Cubic Ge2TiSnO6 from first principles

This crystal was built from Pb2TiSnO6 (Fm-3m; itself made from PbSnO3 by substitution) by replacing Pb by Ge.

Structure relaxed by r2SCAN in the program VASP. Also run on that structure: the hybrid HSEsol (VASP) and local-orbital PBEsol+U (SIESTA; U = 2.5 eV on Ti 3d). Relaxed separately: PBEsol (ABINIT).

Computing times, on virtual CPUs of a shared Intel Xeon server
Method | k-points | One run
r2SCAN (VASP) | 5×5×5 | not given
r2SCAN (GPAW) | 5×5×5 | 3.3 min on 6 CPUs
PBEsol (ABINIT) | 5×5×5 | not given
PBEsol+U (SIESTA) | 5×5×5 | not given
mBJ (VASP) | 5×5×5 | not given
HSEsol (VASP) | 3×3×3 | not given
One run is the wall time to compute the 10-atom cell from scratch, at fixed geometry with those k-points, plus any analysis of its bands, orbitals and charges, which differs between methods.

A machine-learned potential finds that this structure, once disturbed, distorts and gains at least 278 meV per atom.

The crystal is cubic, Fm-3m (No. 225), with a = 7.875 Å. Its sites are O 24e (0, 0, 0.255); Ti 4b (0, 0, 1/2); Sn 4a (0, 0, 0); Ge 8c (1/4, 1/4, 1/4). Ti has 6 O at 1.93 Å; Sn has 6 O at 2.01 Å.

Band gap (eV): r2SCAN gives 2.19, HSEsol gives 3.04, PBEsol gives 1.83, PBEsol+U gives 1.76
Formation energy (eV/atom): r2SCAN gives −1.623, PBEsol gives −1.552
Volume per atom (Å³): r2SCAN gives 12.21, PBEsol gives 12.10
Harmonic-mean electron mass (m_e): r2SCAN gives 0.307

In r2SCAN the gap is nearly direct; the valence edge is mainly O p; the conduction edge is mainly Ge p.

At 0 K, the machine-learned potential SevenNet-0 finds it unstable, with imaginary vibration at the zone centre (down to 285i cm⁻¹).